Trigonal ScNiO3 from first principles

ScNiO3 was derived from InNiO3 (R3c) by replacing In by Ti, then replacing Ti by Sc.

The geometry is from r2SCAN (VASP, 520 eV cutoff) under symmetry constraints. Values from PBEsol (VASP) and the machine-learned potential MACE-MPA-0 follow a separate relaxation.

Computing times, on virtual CPUs of a shared Intel Xeon server
Method | k-points | One run
r2SCAN (VASP) | 7×7×7 | not given
PBEsol (VASP) | 7×7×7 | not given
rSCAN (VASP) | 7×7×7 | not given
MGGAC (VASP) | 7×7×7 | not given
HSE06 (VASP) | 6×6×6 | not given
HSE12s (VASP) | 4×4×4 | not given
MACE-MPA-0 | n/a | under 1 s on 1 CPU
PBEsol+DMFT (w2dynamics) | 10×10×10 | 6.7 min on 8 CPUs
One run is the wall time to compute the 10-atom cell from scratch, at fixed geometry with those k-points, plus any analysis of its bands, orbitals and charges, which differs between methods. HSE06 (VASP) takes its exact exchange from every second k-point along each axis. DMFT's k-points and times are for primitive cells, which can have fewer atoms, and one run covers its bands and all the iterations of its loop.

r2SCAN tends to overstate a metal's moments. Bulk ScNiO3 was computed with parallel spins. At its relaxed geometry under PBEsol, the lower of two antiparallel starts ends about 20 meV per magnetic atom higher, and no other order was tried. That test may not hold for r2SCAN, which finds much larger moments.

The crystal is trigonal (R3c). Its primitive cell in fractional coordinates:
a, b, c = 5.358, 5.358, 5.358 Å; α, β, γ = 57.08°, 57.08°, 57.08°
O 0.1289 0.3662 0.7205
O 0.3662 0.7205 0.1289
O 0.7205 0.1289 0.3662
O 0.2205 0.8662 0.6289
O 0.6289 0.2205 0.8662
O 0.8662 0.6289 0.2205
Ni 0.9985 0.9985 0.9985
Ni 0.4985 0.4985 0.4985
Sc 0.7891 0.7891 0.7891
Sc 0.2891 0.2891 0.2891

At 0 K, PBEsol finds no imaginary vibration at the zone centre, though MACE-MPA-0 finds it unstable against strain.

Property | Method and value
Formation energy (eV/atom) | r2SCAN gives −2.429, PBEsol gives −2.194
Spin moment per atom (μB) | r2SCAN gives 0.20, PBEsol gives 0.19
Volume per atom (Å³) | r2SCAN gives 10.15, PBEsol gives 9.98, MACE-MPA-0 gives 10.65
Bulk modulus (GPa) | r2SCAN gives 185, PBEsol gives 183

It has no band gap in r2SCAN, and the states at the Fermi level are mainly Ni d and O p. It has none in HSE06 either. Dynamical mean-field theory (PBEsol+DMFT in w2dynamics; U = 8.9 eV and J = 0.93 eV on Ni d; a static U of 8 eV on O p) describes the paramagnet at 600 K. Such results depend on U and J, and some true Mott insulators stay metals. The paramagnet is a metal whose quasiparticles are damped, so its mass enhancement is rough. It has a mass enhancement of 2.8 and unscreened d moments of up to 0.7 μB.